Trigonal W3Mo3RuPt from first principles

This crystal was built from Nb3Mo3RuPt (R3; itself made from Mo3Ir by substitution) by replacing Nb by W.

The geometry is from r2SCAN (our DFT code, 500 eV cutoff) under symmetry constraints. Single-point runs followed with the hybrid HSE06 (our DFT code). Values from PBEsol (our DFT code) and the machine-learned potential PET-OMAD-S follow a separate relaxation.

Computing times, on virtual CPUs of a shared AMD EPYC server
Method | k-points | One run
r2SCAN (our DFT code) | 8×8×8 | 85 s on 1 CPU
PBEsol (our DFT code) | 8×8×8 | 74 s on 1 CPU
LAK (VASP) | 8×8×8 | not given
HSE06 (our DFT code) | 7×7×7 | 61 s on 8 CPUs
HSE12s (our DFT code) | 7×7×7 | 2 min on 8 CPUs
PET-OMAD-S | n/a | under 1 s on 1 CPU
One run is the wall time to compute the 8-atom cell from scratch, at fixed geometry with those k-points, plus any analysis of its bands, orbitals and charges, which differs between methods.

HSE06 tends to make a metal's bands too wide and its moments too large, so a GGA is often nearer to measurement. The density of states is a broadened average over interpolated bands, and can be 20% or more from the value at the Fermi level itself.

The crystal is trigonal (R3). Its primitive cell in extended XYZ format, in Å:
8
Lattice="3.5255 2.0355 2.8754 -3.5255 2.0355 2.8754 0 -4.0709 2.8754" pbc="T T T"
W 0.877 -2.534 5.044
W -2.633 0.508 5.044
W 1.756 2.026 5.044
Mo -0.866 -1.529 6.459
Mo -0.891 1.515 6.459
Mo 1.757 0.015 6.459
Ru 0 0 4.295
Pt 0 0 0.015

Property | r2SCAN | HSE06 | PBEsol | PET-OMAD-S
Formation energy (eV/atom) | 0.031 | n/a | 0.007 | 0.004
Volume per atom (Å³) | 15.48 | n/a | 15.25 | 15.24
Bulk modulus (GPa) | n/a | n/a | 306 | 284
Density of states at E_F (states/eV per atom) | 1.09 | 0.79 | 1.14 | n/a
Shear modulus (GPa) | n/a | n/a | 102 | 94
Debye temperature from elasticity (K) | n/a | n/a | 347 | 334

It has no band gap in r2SCAN, and the states at the Fermi level are mainly Mo d and W d. It has none in HSE06 or HSE12s either.

At 0 K, PBEsol finds an imaginary vibration in a supercell of 64 atoms, which may only come from too few k-points. In r2SCAN it is unstable against its elements.